Crystal record: MgLu3O (Pmmm)

MgLu3O was modelled from MgSc3O (Pmmm) by replacing Sc by Lu.

How was it computed?
Structure relaxed by r2SCAN in our DFT code. Relaxed separately: the hybrid HSE06 (our DFT code).

Computing times, on virtual CPUs of a shared Intel Xeon server
Method | k-points | One run
r2SCAN (our DFT code) | 11×8×5 | 62 s on 1 CPU
r2SCAN+D3(BJ) (our DFT code) | 11×8×5 | 48 s on 1 CPU
rMS-RPBEl (VASP) | 11×8×5 | not given
HSE06 (our DFT code) | 9×7×4 | 73 s on 4 CPUs
One run is the wall time to compute the 5-atom cell from scratch, at fixed geometry with those k-points, plus any analysis of its bands, orbitals and charges, which differs between methods.

The plasma energy is the unscreened one, from the bands' slopes on the Fermi surface, which was sampled on a fine grid of its own, and not on the k-mesh. It is not the plasmon's energy, which is shifted by transitions between bands. Among metals that have been measured, Drude fits to optical data mostly come within 10% of such values for simple and noble metals. They are up to about 40% lower for transition metals and their compounds, and lower still for strongly correlated ones. The mean over directions is a root mean square. The resistivity is only the part that phonons cause in a perfect, ordered crystal, by the Boltzmann equation with harmonic phonons and no thermal expansion. In tests, half of 74 compounds measured 1.1 to 2 times r2SCAN's value, or 1.2 to 2.1 times PBEsol's, in part from their defects. A quarter measured more, carbides often several times as much, and a few about a third less than was computed. Oxides are less sure: in IrO₂, both functionals give only about a quarter of a clean crystal's value. The mean over directions is the inverse of the mean conductivity, and is near a polycrystal's value. HSE06 tends to make a metal's bands too wide and its moments too large, so a GGA is often nearer to measurement.

Where are the atoms?
{"space_group": "Pmmm (No. 47)", "abc_angstrom": [3.465, 4.568, 6.715], "angles": [90, 90, 90], "sites": [["O", "1e", 0, 0.5, 0], ["Mg", "1c", 0, 0, 0.5], ["Lu", "1a", 0, 0, 0], ["Lu", "2t", 0.5, 0.5, 0.2436]]}

What does the calculation predict?
Property | r2SCAN | HSE06
Formation energy (eV/atom) | −1.178 | −1.098
Volume per atom (Å³) | 21.26 | 21.81
Resistivity from phonons at 300 K (mean over directions), in μΩ cm | 37.3 | n/a
Drude plasma energy (mean over directions), in eV | 3.60 | n/a

It has no band gap in r2SCAN, and the states at the Fermi level are mainly Lu d. It has none in HSE06 either.

What is known of its stability?
At 0 K, r2SCAN finds no imaginary vibration in a supercell of 120 atoms, though the machine-learned potential SevenNet-l3i5 finds a vibration that is very soft or unstable.